Triclinic Rb4MnO4 from first principles

The starting structure is that of K4PbO4 (P-1), with Pb replaced by Mn, and K replaced by Rb.

VASP relaxed the atoms and the lattice in PBE+U, with PBE PAW potentials (O, Mn_pv, Rb_sv), a 520 eV cutoff, Gaussian smearing of 0.05 eV, U = 3.9 eV on Mn d and 4×4×3 k-points along the computed cell's own vectors. r2SCAN was run once at that geometry, with no U, from the same starting spins. The spins are collinear and spin–orbit coupling is left out, so no moment has an orbital part. An atom's moment is the part within a sphere round it, so the atoms' moments needn't add up to the cell's. In a test, such moments on V to Ni lay typically 0.2 to 0.4 μB from measured ordered moments. In a test, a search of spin orders like the one below ended with antiparallel spins for three in four known antiferromagnets, and with parallel ones for seven in eight ferromagnets.

Computing times, on virtual CPUs of a shared Intel Xeon server
Method | k-points | Work | Runs | Total CPU time
PBE+U (VASP) | 4×4×3 | 1 cell of 18 atoms, relaxed | 8 | 4.9 h
r2SCAN (VASP) | 4×4×3 | 1 cell of 18 atoms, fixed geometry | 1 | 70 min
A total includes any relaxation, mostly from another method's geometry, and further runs for band edges, spin states, other properties or references, whose cells and meshes can differ.

The atoms moved far, or the cell changed much in shape, as it relaxed. So its bonds may not be those of the starting structure. The PBE+U formation energy is against the pure elements, each relaxed by the same method but with no U on Mn. It includes the fitted corrections of Wang et al. (2021) that the Materials Project uses: −0.687 eV for each O and −1.668 eV for each Mn. In a test on known compounds, such values lay typically 0.05 eV per atom from measured enthalpies, and over 0.18 in one case of ten. It doesn't show whether the crystal is stable against other compounds.

Net spin moment of the 18-atom cell: PBE+U gives 6.00 μB, r2SCAN gives 6.00 μB
Formation energy: PBE+U gives −1.650 eV/atom
Volume: PBE+U gives 21.95 Å³ per atom

In PBE+U the state given has parallel spins, and a gap at the computed k-points. Its spins started with sizes of 5 μB on Mn. The crystal was first relaxed from a start with parallel spins, and one other pattern of signs was then tried at that geometry. The first state is the one given. The other had antiparallel spins that cancel, and lay within 1 meV per atom of Mn of it, above or below. So small a difference leaves the true order open. The relaxation kept the symmetry of the atoms and their starting spins. Any distortions of under 0.02 Å were then averaged out.

The crystal is triclinic, P-1 (No. 2), with a = 6.783 Å, b = 7.071 Å, c = 9.585 Å, α = 82.0°, β = 72.8°, γ = 64.1°. These and the sites are of the conventional cell, and the computed one has 18 atoms.

Element | Site | Position | Spin moment in PBE+U (μB) | Spin moment in r2SCAN (μB)
O | 2i | 0.1583, 0.5535, 0.6283 | −0.02 | 0.03
O | 2i | 0.7102, 0.0988, 0.3316 | −0.02 | 0.03
O | 2i | 0.7172, 0.4545, 0.1234 | −0.03 | 0.02
O | 2i | 0.1464, 0.0566, 0.1658 | −0.02 | 0.04
Mn | 2i | 0.8633, 0.2598, 0.2473 | 2.96 | 2.70
Rb | 2i | 0.3747, 0.7110, 0.3623 | 0.00 | 0.00
Rb | 2i | 0.0610, 0.2579, 0.8670 | 0.00 | 0.00
Rb | 2i | 0.4957, 0.2313, 0.0607 | 0.00 | 0.00
Rb | 2i | 0.2407, 0.2243, 0.4593 | 0.00 | 0.00